Relaxed structures: MnVN2

Films of MnVN2 with (11-20) faces were cut to different thicknesses. Each has the bulk's composition, and bare surfaces. Indices refer to the conventional cell of the ordered crystal (R-3m). On the cubic axes of the simpler crystal in which V and Mn aren't told apart, (11-20) is of the type {110}. The in-plane lattice was held at the bulk's, and all atoms relaxed.

The (11-20) surface of MnVN2 (R-3m), 4.3 Å film, spin-polarized, relaxed in PBE (Quantum ESPRESSO):
12
Lattice="5.1004 -0.0003 0 -1.6414 4.7355 0 0 0 15.8927" pbc="T T F"
Mn 2.55 0 6.524
N 0.791 1.234 6.514
N 2.668 3.502 6.514
V -0.821 2.368 6.701
V 0 0 7.946
N 3.415 1.208 7.946
Mn 1.729 2.368 7.946
N 0.044 3.528 7.946
V -0.821 2.368 9.191
Mn 2.55 0 9.368
N 0.791 1.234 9.379
N 2.668 3.502 9.379

The (11-20) surface of MnVN2 (R-3m), 5.8 Å film, spin-polarized, relaxed in PBE (Quantum ESPRESSO):
16
Lattice="5.1004 -0.0003 0 -1.6414 4.7355 0 0 0 17.339" pbc="T T F"
N 0.82 1.241 6.464
N 2.639 3.494 6.464
Mn 2.55 0 6.628
V -0.821 2.368 6.807
V 0 0 7.675
Mn 1.729 2.368 7.752
N 3.436 1.185 7.984
N 0.023 3.55 7.984
N 0.844 1.182 9.355
N 2.615 3.553 9.355
Mn 2.55 0 9.587
V -0.821 2.368 9.664
V 0 0 10.532
Mn 1.729 2.368 10.711
N 3.46 1.126 10.875
N -0.001 3.609 10.875

The (11-20) surface of MnVN2 (R-3m), 7.2 Å film, spin-polarized, relaxed in PBE (Quantum ESPRESSO):
20
Lattice="5.1004 -0.0003 0 -1.6414 4.7355 0 0 0 18.7853" pbc="T T F"
Mn 2.55 0 6.55
N 0.815 1.225 6.485
N 2.644 3.51 6.485
V -0.821 2.368 6.747
V 0 0 7.729
Mn 1.729 2.368 7.803
N 3.429 1.19 7.953
N 0.03 3.546 7.953
Mn 2.55 0 9.393
N 0.865 1.199 9.393
V -0.821 2.368 9.393
N 2.594 3.536 9.393
N 3.429 1.19 10.832
N 0.03 3.546 10.832
Mn 1.729 2.368 10.983
V 0 0 11.056
V -0.821 2.368 12.038
Mn 2.55 0 12.236
N 0.815 1.225 12.3
N 2.644 3.51 12.3
